Relaxed structures: AgSbOSe

In AgSbOSe, every Se atom was replaced by S or Te. Each began in the structure of AgSbOSe, and the atoms and the lattice relaxed within its symmetry.

AgSbOS (P3m1), unstable to distortion according to a learned potential, relaxed in PBEsol (VASP):
{"group": "P3m1", "cell": {"a": 3.779, "c": 18.253}, "sites": [["Ag", "1a", 0, 0, 0.234], ["Ag", "1a", 0, 0, 0.5513], ["Ag", "1a", 0, 0, 0.8904], ["O", "1b", "1/3", "2/3", 0.4263], ["O", "1b", "1/3", "2/3", 0.6159], ["O", "1b", "1/3", "2/3", 0.9465], ["S", "1a", 0, 0, 0.7608], ["S", "1b", "1/3", "2/3", 0.0353], ["S", "1c", "2/3", "1/3", 0.3001], ["Sb", "1c", "2/3", "1/3", 0.1303], ["Sb", "1c", "2/3", "1/3", 0.4342], ["Sb", "1c", "2/3", "1/3", 0.6749]]}

AgSbOTe (P3m1), held on the lattice of AgSbOSe, relaxed in PBEsol (VASP):
{"group": "P3m1", "cell": {"a": 3.805, "c": 18.937}, "sites": [["Ag", "1a", 0, 0, 0.226], ["Ag", "1a", 0, 0, 0.5559], ["Ag", "1a", 0, 0, 0.9018], ["O", "1b", "1/3", "2/3", 0.4313], ["O", "1b", "1/3", "2/3", 0.6079], ["O", "1b", "1/3", "2/3", 0.9203], ["Sb", "1c", "2/3", "1/3", 0.1335], ["Sb", "1c", "2/3", "1/3", 0.4603], ["Sb", "1c", "2/3", "1/3", 0.665], ["Te", "1a", 0, 0, 0.7628], ["Te", "1b", "1/3", "2/3", 0.0268], ["Te", "1c", "2/3", "1/3", 0.3085]]}
